Trigonal InMnBr3 from first principles

This crystal was built from InMnF3 (R3m) by replacing F by Br.

GPAW relaxed the cell in PBEsol, with GPAW's PBE PAW data sets, plane waves to 600 eV, Gaussian smearing of 0.1 eV. That geometry also served for the hybrid HSEsol (VASP) and LAK (VASP).

Computing times, on virtual CPUs of a shared server
Method | k-points | One run
PBEsol (GPAW) | 5×5×5 | 1.9 min on 2 CPUs
LAK (VASP) | 5×5×5 | not given
HSEsol (VASP) | 3×3×3 | not given
One run is the wall time to compute the 5-atom cell from scratch, at fixed geometry with those k-points, plus any analysis of its bands, orbitals and charges, which differs between methods.

A machine-learned potential finds that this structure, once disturbed, distorts and gains at least 19 meV per atom. The HSEsol k-mesh misses a band edge, which was reached by a step of 0.72 eV along the PBEsol bands. The formation energy's elemental references include the Br2 molecule and antiferromagnetic fcc Mn. Bulk InMnBr3 was computed with parallel spins. At its relaxed geometry under PBEsol, the lower of two antiparallel starts ends about 125 meV per magnetic atom lower, so the moment, gap and stability given are not the ground state's.

data_InMnBr3
_symmetry_space_group_name_H-M 'R3m'
_symmetry_Int_Tables_number 160
_cell_length_a 7.391
_cell_length_b 7.391
_cell_length_c 9.22
_cell_angle_alpha 90
_cell_angle_beta 90
_cell_angle_gamma 120
loop_
_atom_site_label
_atom_site_fract_x
_atom_site_fract_y
_atom_site_fract_z
Br1 0.5032 0.0064 0.0305
Mn1 0 0 0.517
In1 0 0 0.9568

Property | PBEsol | HSEsol | LAK
Band gap (eV) | 0.62 | 2.47 | 2.17
Formation energy (eV/atom) | −0.720 | n/a | n/a
Spin moment per atom (μB) | 1.00 | 1.00 | 1.00
Volume per atom (Å³) | 29.08 | n/a | n/a
Bulk modulus (GPa) | 28 | n/a | n/a

In PBEsol the valence edge is mainly Mn d and Br p; the conduction edge is mainly Mn d.

At 0 K, PBEsol finds no imaginary vibration at the zone centre.